Sc7Rh2Se2 (Imm2)

The starting structure is a calculated one, made by putting other elements into a structure from the Materials Project or the Crystallography Open Database and relaxing it with the learned potential PET-OMat.

Method
Structure relaxed by r2SCAN in our DFT code. Also run on that structure: the hybrid HSE06 (our DFT code). Relaxed separately: PBEsol (our DFT code) and the machine-learned potential PET-OMat-S.

Computing times, on virtual CPUs of a shared AMD EPYC server
Method | k-points | One run
r2SCAN (our DFT code) | 9×9×9 | 3.2 min on 2 CPUs
r2SCAN (VASP) | 9×9×9 | not given
PBEsol (our DFT code) | 9×9×9 | 2 min on 2 CPUs
r2SCAN+SOC (our DFT code) | 9×9×9 | 2.6 min on 6 CPUs
HSE06 (our DFT code) | 9×9×9 | 4.3 min on 16 CPUs
HISS (our DFT code) | 9×9×9 | 2.1 min on 16 CPUs
PET-OMat-S | n/a | under 1 s on 1 CPU
One run is the wall time to compute the 11-atom cell from scratch, at fixed geometry with those k-points, plus any analysis of its bands, orbitals and charges, which differs between methods.

HSE06 tends to make a metal's bands too wide and its moments too large, so a GGA is often nearer to measurement. The density of states is a broadened average over interpolated bands, and can be 20% or more from the value at the Fermi level itself.

Properties
Property | Method and value
Formation energy (eV/atom) | r2SCAN gives −1.113, PBEsol gives −1.020, PET-OMat-S gives −0.984
Volume per atom (Å³) | r2SCAN gives 20.25, PBEsol gives 19.58, PET-OMat-S gives 20.52
Bulk modulus (GPa) | PBEsol gives 92, PET-OMat-S gives 81
Density of states within 0.4 eV of E_F (states/eV per atom) | r2SCAN gives 0.73, HSE06 gives 0.48, PBEsol gives 0.82
Shear modulus (GPa) | PBEsol gives 42, PET-OMat-S gives 35
Debye temperature from elasticity (K) | PBEsol gives 349, PET-OMat-S gives 323
Highest phonon at Γ (cm⁻¹) | PBEsol gives 275, PET-OMat-S gives 263

It has no band gap in r2SCAN, and the states at the Fermi level are mainly Sc d. It has none in HSE06 or HISS either.

Stability
At 0 K, PBEsol finds no imaginary vibration at the zone centre.

Structure
data_Sc7Rh2Se2
_symmetry_space_group_name_H-M 'Imm2'
_symmetry_Int_Tables_number 44
_cell_length_a 3.658
_cell_length_b 14.116
_cell_length_c 8.631
_cell_angle_alpha 90
_cell_angle_beta 90
_cell_angle_gamma 90
loop_
_atom_site_label
_atom_site_fract_x
_atom_site_fract_y
_atom_site_fract_z
Sc1 0 0 0.0018
Sc2 0 0.1235 0.4112
Sc3 0 0.3182 0.6281
Sc4 0 0.3607 0.2574
Se1 0 0 0.6605
Se2 0.5 0 0.2578
Rh1 0 0.2382 0.9351